Crystal record: CsKPbO3 (P21/m)

This crystal was modelled from Cs2PbO3 (Cmcm) by replacing 50% of the Cs by K in an ordered pattern.

Quantum ESPRESSO relaxed the cell in PBEsol, with GBRV 1.5 ultrasoft PBEsol pseudopotentials, cutoffs of 45 Ry for the orbitals and 360 Ry for the density, and Gaussian smearing of 0.02 eV. That geometry also served for the hybrid HSE03 (VASP) and MS2 (VASP). A copy was also relaxed with the machine-learned potential SevenNet-0.

Computing times, on virtual CPUs of a shared server
Method | k-points | One run
PBEsol (Quantum ESPRESSO) | 4×4×4 | 2.8 min on 6 CPUs
MS2 (VASP) | 4×4×4 | not given
HSE03 (VASP) | 2×2×2 | not given
SevenNet-0 | n/a | under 1 s on 1 CPU
One run is the wall time to compute the 12-atom cell from scratch, at fixed geometry with those k-points, plus any analysis of its bands, orbitals and charges, which differs between methods.

Spin-orbit coupling is left out of the properties listed below, though the crystal holds Pb.

Property | Method and value
Band gap (eV) | PBEsol gives 1.40, HSE03 gives 2.57, MS2 gives 1.78
Formation energy (eV/atom) | PBEsol gives −1.303, SevenNet-0 gives −1.279
Volume per atom (Å³) | PBEsol gives 20.29, SevenNet-0 gives 21.88
Bulk modulus (GPa) | SevenNet-0 gives 30

In PBEsol the gap is nearly direct; the valence edge is mainly O p.

At 0 K, SevenNet-0 finds no imaginary vibration in a supercell of 48 atoms.

Monoclinic, P21/m (No. 11), with a = 6.420 Å, b = 6.058 Å, c = 6.818 Å, β = 113.3°
O 2e (0.292, 3/4, 0.420), 4f (0.179, 0.001, 0.928)
Cs 2e (0.211, 1/4, 0.511)
K 2e (0.541, 1/4, 0.173)
Pb 2e (0.080, 3/4, 0.105)

Cs has 8 O at 3.03 to 3.45 Å; K has 5 O at 2.55 to 2.72 Å; Pb has 5 O at 2.04 to 2.19 Å.